VPtIn (Amm2)

The starting structure is that of HfPtGa (P-62c), with Hf replaced by V, and Ga replaced by In.

VASP relaxed the atoms and the lattice in PBE, with PBE PAW potentials (V_pv, In_d, Pt), a 520 eV cutoff, Gaussian smearing of 0.1 eV and 4×4×5 k-points along the computed cell's own vectors. The spins are collinear and spin–orbit coupling is left out, so no moment has an orbital part. An atom's moment is the part within a sphere round it, so the atoms' moments needn't add up to the cell's. In a test, such moments on V to Ni lay typically 0.2 to 0.4 μB from measured ordered moments. In a test, a search of spin orders like the one below ended with antiparallel spins for three in four known antiferromagnets, and with parallel ones for seven in eight ferromagnets.

Computing times, on virtual CPUs of a shared server
Method | k-points | Work | Runs | Total CPU time
PBE (VASP) | 4×4×5 | 1 cell of 18 atoms, relaxed | 11 | 5.6 h
A total includes any relaxation, mostly from another method's geometry, and further runs for band edges, spin states, other properties or references, whose cells and meshes can differ.

The atoms moved far, or the cell changed much in shape, as it relaxed. So its bonds may not be those of the starting structure. The relaxed crystal lies within 0.1 Å of the higher symmetry P-62m. In a test of crystals so near a higher symmetry, about one in twenty had stopped over 1 meV per atom short of its minimum. The PBE formation energy is against the pure elements, each relaxed by the same method, and has no fitted corrections. In a test on known compounds, such values lay typically 0.05 eV per atom from measured enthalpies, and over 0.18 in one case of ten. It doesn't show whether the crystal is stable against other compounds.

Net spin moment of the 18-atom cell: PBE gives 0.00 μB
Formation energy: PBE gives −0.177 eV/atom
Volume: PBE gives 17.15 Å³ per atom

In PBE the state given has antiparallel spins that cancel, and no gap or one of under 0.1 eV. Its spins started with sizes of 2.5 μB on V. The crystal was first relaxed from a start with parallel spins, and two other patterns of signs were then tried at that geometry. The lower lay 97 meV per atom of V below the first state, so it was relaxed in its turn and is the one given. The first had parallel spins, with a net moment of 11.34 μB for this cell. An order that wasn't tried may lie lower. The relaxation kept the symmetry of the atoms and their starting spins. Any distortions of under 0.02 Å were then averaged out. The crystal started in the space group P-62c and ended in Amm2. That change may belong to this one state at 0 K, and need not be seen in a sample.

The crystal is orthorhombic (Amm2). Its 18-atom cell in fractional coordinates:
a, b, c = 7.791, 7.791, 5.877 Å; α, β, γ = 90°, 90°, 120.06°
V 0.373 0.373 0.25
V 0.6251 0.9972 0.75
V 0.373 0.373 0.75
V 0.9972 0.6251 0.75
V 0.9972 0.6251 0.25
V 0.6251 0.9972 0.25
In 0.2979 0.9977 0
In 0.2979 0.9977 0.5
In 0.9977 0.2979 0.5
In 0.9977 0.2979 0
In 0.7063 0.7063 0
In 0.7063 0.7063 0.5
Pt 0.6645 0.3338 0.5
Pt 0.0045 0.0045 0.75
Pt 0.6645 0.3338 0
Pt 0.3338 0.6645 0
Pt 0.3338 0.6645 0.5
Pt 0.0045 0.0045 0.25

Spin moments in μB, in the same order of atoms:
PBE: 1.82 1.85 −1.82 1.85 −1.85 −1.85 0.00 0.00 0.00 0.00 0.00 0.00 0.00 −0.01 0.00 0.00 0.00 0.01